Relaxed structures: Rb2VF4

In Rb2VF4, every V atom was replaced by Nb or Ta. Each began in the structure of Rb2VF4, and the atoms and the lattice relaxed within its symmetry.

Rb2VF4 (I4/mmm), spin-polarized, relaxed in HISS:
{"group": "I4/mmm", "cell": {"a": 4.175, "c": 13.871}, "sites": [["F", "4c", 0, 0.5, 0], ["F", "4e", 0, 0, 0.1504], ["Rb", "4e", 0, 0, 0.3532], ["V", "2a", 0, 0, 0]]}

Rb2NbF4 (started in Fmmm), relaxed in PBEsol (doubtful: it relaxed to a cell whose proportions differ from the given one's by over 8%):
{"group": "I4/mmm", "cell": {"a": 4.244, "c": 14.023}, "sites": [["F", "4c", 0, 0.5, 0], ["F", "4e", 0, 0, 0.1557], ["Nb", "2a", 0, 0, 0], ["Rb", "4e", 0, 0, 0.3534]]}

Rb2TaF4 (Fmmm), unstable to distortion according to a learned potential, relaxed in PBEsol:
{"group": "Fmmm", "cell": {"a": 5.631, "b": 6.384, "c": 14.484}, "sites": [["F", "8e", 0.25, 0.25, 0], ["F", "8i", 0, 0, 0.1472], ["Rb", "8i", 0, 0, 0.3508], ["Ta", "4a", 0, 0, 0]]}

Rb2TaF4 (Fmmm), unstable to distortion according to a learned potential, relaxed in HSE06:
{"group": "Fmmm", "cell": {"a": 5.472, "b": 6.662, "c": 14.77}, "sites": [["F", "8e", 0.25, 0.25, 0], ["F", "8i", 0, 0, 0.1482], ["Rb", "8i", 0, 0, 0.349], ["Ta", "4a", 0, 0, 0]]}

Rb2TaF4 (I4/mmm), held on the lattice of Rb2VF4, relaxed in r2SCAN:
{"group": "I4/mmm", "cell": {"a": 4.158, "c": 13.832}, "sites": [["F", "4c", 0, 0.5, 0], ["F", "4e", 0, 0, 0.1573], ["Rb", "4e", 0, 0, 0.3511], ["Ta", "2a", 0, 0, 0]]}

Rb2TaF4 (I4/mmm), held on the lattice of Rb2VF4, relaxed in PBEsol:
{"group": "I4/mmm", "cell": {"a": 4.128, "c": 13.744}, "sites": [["F", "4c", 0, 0.5, 0], ["F", "4e", 0, 0, 0.1568], ["Rb", "4e", 0, 0, 0.3506], ["Ta", "2a", 0, 0, 0]]}

Rb2TaF4 (I4/mmm), held on the lattice of Rb2VF4, relaxed in HSE06:
{"group": "I4/mmm", "cell": {"a": 4.188, "c": 13.95}, "sites": [["F", "4c", 0, 0.5, 0], ["F", "4e", 0, 0, 0.157], ["Rb", "4e", 0, 0, 0.3508], ["Ta", "2a", 0, 0, 0]]}

Rb2TaF4 (I4/mmm), held on the lattice of Rb2VF4, relaxed in HISS:
{"group": "I4/mmm", "cell": {"a": 4.174, "c": 13.872}, "sites": [["F", "4c", 0, 0.5, 0], ["F", "4e", 0, 0, 0.1571], ["Rb", "4e", 0, 0, 0.3512], ["Ta", "2a", 0, 0, 0]]}
